Relaxed structures: Zr5Ru6Al

In Zr5Ru6Al, one Zr atom in 10 (site 3 of 3) was replaced by Hf or Ta. All runs used one cell of 24 atoms, in which the atoms and the lattice relaxed.

Zr5Ru6Al (C2/m), relaxed in r2SCAN:
{"group": "C2/m", "cell": {"a": 7.89, "b": 13.656, "c": 4.546, "beta": 125.15}, "sites": [["Al", "2d", 0, 0.5, 0.5], ["Ru", "4i", 0.2489, 0, 0.7489], ["Ru", "8j", 0.2494, 0.3341, 0.7494], ["Zr", "2a", 0, 0, 0], ["Zr", "4g", 0, 0.3419, 0], ["Zr", "4h", 0, 0.169, 0.5]]}

Zr5Ru6Al (C2/m), relaxed in PBEsol:
{"group": "C2/m", "cell": {"a": 7.828, "b": 13.555, "c": 4.512, "beta": 125.17}, "sites": [["Al", "2d", 0, 0.5, 0.5], ["Ru", "4i", 0.2494, 0, 0.7495], ["Ru", "8j", 0.2494, 0.3342, 0.7493], ["Zr", "2a", 0, 0, 0], ["Zr", "4g", 0, 0.3414, 0], ["Zr", "4h", 0, 0.1687, 0.5]]}

Zr5Ru6Al (C2/m), relaxed in HSE06:
{"group": "C2/m", "cell": {"a": 7.863, "b": 13.602, "c": 4.531, "beta": 125.15}, "sites": [["Al", "2d", 0, 0.5, 0.5], ["Ru", "4i", 0.248, 0, 0.748], ["Ru", "8j", 0.2498, 0.3337, 0.7498], ["Zr", "2a", 0, 0, 0], ["Zr", "4g", 0, 0.3419, 0], ["Zr", "4h", 0, 0.169, 0.5]]}

Zr5Ru6Al (C2/m), relaxed in HISS:
{"group": "C2/m", "cell": {"a": 7.854, "b": 13.584, "c": 4.526, "beta": 125.16}, "sites": [["Al", "2d", 0, 0.5, 0.5], ["Ru", "4i", 0.2481, 0, 0.748], ["Ru", "8j", 0.2498, 0.3337, 0.7498], ["Zr", "2a", 0, 0, 0], ["Zr", "4g", 0, 0.3417, 0], ["Zr", "4h", 0, 0.1688, 0.5]]}

Hf substituting for Zr (site 3 of 3) in Zr5Ru6Al (C2/m), 1 in 10, relaxed in r2SCAN:
24
Lattice="-2.2708 -3.223 6.8218 2.2708 3.223 6.8218 -4.5443 6.4479 0" pbc="T T T"
Zr -2.273 3.217 2.158
Ru -0.004 1.612 2.266
Ru -4.548 4.836 2.266
Zr -4.544 3.224 4.521
Zr -0.001 3.223 4.516
Ru -2.272 1.607 4.552
Ru -2.272 4.839 4.557
Zr -0.006 0 4.659
Al -2.271 0 6.822
Ru -4.543 1.619 6.822
Ru 0 1.623 6.823
Zr -2.267 3.225 6.827
Zr 2.266 3.222 6.827
Ru -4.545 4.83 6.822
Ru -0.001 4.824 6.823
Al -2.273 6.447 6.818
Zr 0.001 0.007 8.979
Ru -2.268 1.612 9.088
Zr -4.544 3.224 9.127
Hf -0.001 3.223 9.126
Ru -2.269 4.836 9.088
Ru -0.001 1.617 11.374
Ru -4.544 4.833 11.379
Zr -2.266 3.224 11.48

Hf substituting for Zr (site 3 of 3) in Zr5Ru6Al (C2/m), 1 in 10, relaxed in PBEsol:
24
Lattice="-2.2542 -3.1972 6.7722 2.2542 3.1972 6.7722 -4.5111 6.3963 0" pbc="T T T"
Zr -2.256 3.192 2.149
Ru -0.003 1.601 2.248
Ru -4.514 4.796 2.248
Ru -2.255 1.595 4.521
Zr -4.51 3.199 4.491
Zr -0.001 3.198 4.487
Ru -2.256 4.801 4.526
Zr -0.005 0 4.619
Al -2.255 0 6.772
Ru -4.51 1.603 6.773
Ru 0 1.606 6.773
Zr -2.251 3.199 6.777
Zr 2.25 3.196 6.777
Ru -4.511 4.794 6.773
Ru -0.001 4.79 6.773
Al -2.256 6.396 6.769
Zr 0.001 0.007 8.921
Ru -2.252 1.598 9.02
Ru -2.253 4.799 9.02
Zr -4.51 3.199 9.057
Hf -0.001 3.198 9.056
Ru -0.001 1.603 11.293
Ru -4.511 4.794 11.298
Zr -2.251 3.199 11.391

Hf substituting for Zr (site 3 of 3) in Zr5Ru6Al (C2/m), 1 in 10, relaxed in HSE06:
24
Lattice="-2.2634 -3.212 6.7966 2.2634 3.212 6.7966 -4.5304 6.4266 0" pbc="T T T"
Zr -2.266 3.207 2.15
Ru -0.002 1.606 2.261
Ru -4.531 4.82 2.261
Ru -2.265 1.606 4.534
Zr -4.53 3.214 4.504
Zr -0.001 3.213 4.5
Ru -2.266 4.821 4.537
Zr -0.005 -0.001 4.642
Al -2.264 0.001 6.797
Ru -4.529 1.619 6.797
Ru -0.001 1.62 6.796
Zr -2.261 3.214 6.802
Zr 2.259 3.211 6.802
Ru -4.53 4.809 6.797
Ru -0.001 4.805 6.796
Al -2.266 6.426 6.793
Zr 0.001 0.006 8.947
Ru -2.264 1.607 9.058
Zr -4.53 3.214 9.093
Hf -0.001 3.213 9.092
Ru -2.264 4.82 9.058
Ru -0.001 1.607 11.331
Ru -4.53 4.819 11.333
Zr -2.26 3.214 11.438

Hf substituting for Zr (site 3 of 3) in Zr5Ru6Al (C2/m), 1 in 10, relaxed in HISS:
24
Lattice="-2.2609 -3.2078 6.7877 2.2609 3.2078 6.7877 -4.5255 6.4181 0" pbc="T T T"
Zr -2.264 3.202 2.15
Ru -0.002 1.604 2.258
Ru -4.527 4.814 2.258
Ru -2.262 1.603 4.528
Zr -4.525 3.21 4.5
Zr -0.001 3.208 4.497
Ru -2.263 4.815 4.531
Zr -0.005 -0.001 4.633
Al -2.262 0.001 6.788
Ru -4.524 1.617 6.788
Ru -0.001 1.618 6.787
Zr -2.259 3.21 6.793
Zr 2.257 3.207 6.793
Ru -4.525 4.803 6.788
Ru -0.001 4.799 6.787
Al -2.264 6.417 6.784
Zr 0.001 0.007 8.938
Ru -2.26 1.605 9.046
Ru -2.261 4.813 9.046
Zr -4.525 3.21 9.079
Hf -0.001 3.208 9.078
Ru -0.001 1.606 11.316
Ru -4.525 4.813 11.319
Zr -2.258 3.21 11.421

Ta substituting for Zr (site 3 of 3) in Zr5Ru6Al (C2/m), 1 in 10, relaxed in r2SCAN:
24
Lattice="-2.2666 -3.2149 6.8139 2.2666 3.2149 6.8139 -4.5326 6.4294 0" pbc="T T T"
Zr -2.267 3.208 2.164
Ru -0.038 1.588 2.261
Ru -4.572 4.843 2.261
Ru -2.265 1.575 4.516
Zr -4.533 3.215 4.522
Zr 0 3.215 4.512
Zr -0.004 0.002 4.649
Ru -2.264 4.823 4.552
Al -2.266 0 6.815
Ru -4.529 1.606 6.818
Ru -0.002 1.635 6.847
Zr -2.259 3.215 6.817
Zr 2.26 3.215 6.817
Ru -4.536 4.823 6.818
Ru 0.003 4.794 6.847
Al -2.266 6.43 6.812
Zr 0.001 0.007 8.978
Ru -2.228 1.627 9.074
Zr -4.533 3.215 9.109
Ta 0 3.215 9.112
Ru -2.227 4.801 9.075
Ru -0.002 1.639 11.33
Ru -4.535 4.821 11.365
Zr -2.262 3.213 11.463

Ta substituting for Zr (site 3 of 3) in Zr5Ru6Al (C2/m), 1 in 10, relaxed in PBEsol:
24
Lattice="-2.2499 -3.1924 6.7614 2.2499 3.1924 6.7614 -4.5013 6.3858 0" pbc="T T T"
Ru -0.036 1.579 2.242
Zr -2.251 3.187 2.151
Ru -4.537 4.808 2.243
Ru -2.249 1.566 4.486
Zr -4.501 3.193 4.488
Zr 0 3.193 4.48
Ru -2.249 4.791 4.518
Zr -0.003 0.002 4.609
Al -2.25 0 6.762
Ru -4.498 1.595 6.765
Ru -0.002 1.621 6.791
Zr -2.244 3.193 6.764
Zr 2.244 3.192 6.764
Ru -4.504 4.791 6.765
Ru 0.002 4.764 6.791
Al -2.251 6.386 6.76
Zr 0.001 0.006 8.913
Ru -2.215 1.614 9.003
Zr -4.501 3.193 9.038
Ta 0 3.193 9.04
Ru -2.215 4.771 9.004
Ru -0.002 1.626 11.247
Ru -4.503 4.788 11.279
Zr -2.247 3.191 11.371

Ta substituting for Zr (site 3 of 3) in Zr5Ru6Al (C2/m), 1 in 10, relaxed in HSE06:
24
Lattice="-2.2596 -3.2056 6.7925 2.2596 3.2056 6.7925 -4.5159 6.4089 0" pbc="T T T"
Zr -2.259 3.2 2.156
Ru -0.037 1.581 2.26
Ru -4.555 4.83 2.26
Ru -2.257 1.573 4.496
Zr -4.517 3.204 4.507
Zr 0.001 3.205 4.497
Ru -2.255 4.805 4.531
Zr -0.003 0.002 4.636
Al -2.259 -0.001 6.793
Ru -4.514 1.606 6.796
Ru -0.002 1.636 6.826
Zr -2.252 3.204 6.795
Zr 2.254 3.206 6.795
Ru -4.52 4.801 6.796
Ru 0.004 4.774 6.826
Al -2.257 6.409 6.79
Zr 0.001 0.005 8.949
Ru -2.221 1.624 9.052
Zr -4.517 3.204 9.082
Ta 0.001 3.205 9.084
Ru -2.219 4.784 9.053
Ru -0.001 1.632 11.289
Ru -4.518 4.808 11.324
Zr -2.255 3.203 11.429

Ta substituting for Zr (site 3 of 3) in Zr5Ru6Al (C2/m), 1 in 10, relaxed in HISS:
24
Lattice="-2.2567 -3.2021 6.7867 2.2567 3.2021 6.7867 -4.5105 6.4021 0" pbc="T T T"
Zr -2.256 3.198 2.156
Ru -0.038 1.578 2.259
Ru -4.55 4.826 2.26
Ru -2.254 1.572 4.491
Zr -4.511 3.201 4.504
Zr 0.001 3.202 4.494
Ru -2.253 4.8 4.527
Zr -0.002 0.002 4.631
Al -2.256 -0.001 6.788
Ru -4.509 1.606 6.79
Ru -0.002 1.636 6.821
Zr -2.25 3.2 6.788
Zr 2.252 3.203 6.788
Ru -4.514 4.795 6.79
Ru 0.003 4.767 6.821
Al -2.254 6.403 6.784
Zr 0.001 0.003 8.943
Ru -2.217 1.623 9.046
Ru -2.216 4.777 9.046
Zr -4.511 3.201 9.073
Ta 0.001 3.202 9.074
Ru -0.001 1.629 11.277
Ru -4.513 4.803 11.313
Zr -2.253 3.199 11.418
